Relaxed structures: TiO2

In TiO2, every Ti atom was replaced by Si, Ge or Sn. Each began in the structure of TiO2, and the atoms and the lattice relaxed within its symmetry.

TiO2 (Pbca), relaxed in r2SCAN+SOC:
{"group": "Pbca", "cell": {"a": 5.135, "b": 9.188, "c": 5.454}, "sites": [["O", "8c", 0.0354, 0.2302, 0.61], ["O", "8c", 0.1829, 0.0102, 0.851], ["Ti", "8c", 0.1382, 0.629, 0.5944]]}

SiO2 (Pbca), relaxed in r2SCAN:
{"group": "Pbca", "cell": {"a": 4.674, "b": 8.276, "c": 4.985}, "sites": [["O", "8c", 0.0435, 0.2324, 0.612], ["O", "8c", 0.181, 0.0103, 0.8498], ["Si", "8c", 0.127, 0.6279, 0.6114]]}

SiO2 (Pbca), relaxed in r2SCAN+SOC:
{"group": "Pbca", "cell": {"a": 4.674, "b": 8.276, "c": 4.985}, "sites": [["O", "8c", 0.0435, 0.2323, 0.612], ["O", "8c", 0.181, 0.0103, 0.8498], ["Si", "8c", 0.127, 0.6279, 0.6114]]}

GeO2 (Pbca), relaxed in r2SCAN+SOC:
{"group": "Pbca", "cell": {"a": 4.982, "b": 8.787, "c": 5.295}, "sites": [["Ge", "8c", 0.1301, 0.629, 0.6089], ["O", "8c", 0.0413, 0.2336, 0.6157], ["O", "8c", 0.1773, 0.0108, 0.847]]}

SnO2 (Pbca), relaxed in r2SCAN+SOC:
{"group": "Pbca", "cell": {"a": 5.481, "b": 9.631, "c": 5.739}, "sites": [["O", "8c", 0.0314, 0.2344, 0.6204], ["O", "8c", 0.172, 0.0136, 0.8445], ["Sn", "8c", 0.1407, 0.63, 0.6034]]}

GeO2 (Pbca), held on the lattice of TiO2, relaxed in r2SCAN+SOC:
{"group": "Pbca", "cell": {"a": 5.135, "b": 9.188, "c": 5.454}, "sites": [["Ge", "8c", 0.1273, 0.6281, 0.6114], ["O", "8c", 0.0444, 0.2301, 0.6157], ["O", "8c", 0.1727, 0.014, 0.8511]]}
